Computed properties of CaY2Te3 (Immm)

The starting structure is a calculated one from the Alexandria database (agm005643357).

Method
VASP relaxed the cell in r2SCAN, with PBE PAW potentials (Ca_sv, Y_sv, Te), a 450 eV cutoff, Gaussian smearing of 0.1 eV. A copy was also relaxed with PBEsol (VASP) and the machine-learned potential PET-MAD-S 1.6.

Computing times, on virtual CPUs of a shared Intel Xeon server
Method | k-points | One run
r2SCAN (VASP) | 9×9×9 | not given
r2SCAN (GPAW) | 9×9×9 | 12 min on 8 CPUs
PBEsol (VASP) | 9×9×9 | not given
mBEEF (VASP) | 9×9×9 | not given
PET-MAD-S 1.6 | n/a | under 1 s on 1 CPU
One run is the wall time to compute the 6-atom cell from scratch, at fixed geometry with those k-points, plus any analysis of its bands, orbitals and charges, which differs between methods.

The density of states is a broadened average over interpolated bands, and can be 20% or more from the value at the Fermi level itself.

Structure
{"space_group": "Immm (No. 71)", "abc_angstrom": [4.387, 6.216, 13.227], "angles": [90, 90, 90], "sites": [["Ca", "2a", 0, 0, 0], ["Y", "4i", 0, 0, 0.336], ["Te", "2d", 0, 0.5, 0], ["Te", "4j", 0.5, 0, 0.1688]]}

Properties
Property | r2SCAN | PBEsol | PET-MAD-S 1.6
Formation energy (eV/atom) | −1.650 | −1.456 | −1.626
Volume per atom (Å³) | 30.06 | 28.80 | 30.23
Bulk modulus (GPa) | n/a | n/a | 51
Density of states at E_F (states/eV per atom) | 0.45 | 0.45 | n/a
Highest phonon at Γ (cm⁻¹) | n/a | 208 | 182

It has no band gap in r2SCAN, and the states at the Fermi level are mainly Y d.

Stability
At 0 K, PBEsol finds no imaginary vibration at the zone centre, though PET-MAD-S 1.6 finds a vibration that is very soft or unstable.